Crystal record: Zr2Rh4CoNi (Cmmm)

Zr2Rh4CoNi was modelled from TiRh2Ni (P4/mmm) by replacing 50% of the Ni by Pd in an ordered pattern, then replacing Ti by Zr, then replacing Pd by Co.

The geometry is from r2SCAN (VASP, 450 eV cutoff) under symmetry constraints. Values from PBEsol (VASP) and the machine-learned potential MACE-MPA-0 follow a separate relaxation.

Computing times, on virtual CPUs of a shared AMD EPYC server
Method | k-points | One run
r2SCAN (VASP) | 7×7×9 | 3.5 min on 8 CPUs
PBEsol (VASP) | 7×7×9 | 1.8 min on 4 CPUs
MACE-MPA-0 | n/a | under 1 s on 1 CPU
One run is the wall time to compute the 8-atom cell from scratch, at fixed geometry with those k-points, plus any analysis of its bands, orbitals and charges, which differs between methods.

The properties listed below are for a state with no moment on Co or Ni. The density of states is a broadened average over interpolated bands, and can be 20% or more from the value at the Fermi level itself.

Property | Method and value
Formation energy (eV/atom) | r2SCAN gives −0.568, PBEsol gives −0.569, MACE-MPA-0 gives −0.563
Volume per atom (Å³) | r2SCAN gives 14.43, PBEsol gives 14.14, MACE-MPA-0 gives 14.98
Bulk modulus (GPa) | MACE-MPA-0 gives 188
Density of states at E_F (states/eV per atom) | r2SCAN gives 0.88, PBEsol gives 1.02

It has no band gap in r2SCAN, and the states at the Fermi level are mainly Rh d and Co d.

At 0 K, MACE-MPA-0 finds no imaginary vibration in a supercell of 64 atoms.

The crystal is orthorhombic (Cmmm). Its primitive cell in POSCAR format:
Zr2Rh4CoNi
1.0
-3.9076 0 -3.7782
3.9076 0 -3.7782
0 -3.9098 0
Zr Co Ni Rh
2 1 1 4
Direct
0.998 0.002 0
0.502 0.498 0
0.75 0.25 0.5
0.25 0.75 0.5
0.75 0.75 0.5
0.25 0.25 0.5
0.5013 0.0013 0
0.9987 0.4987 0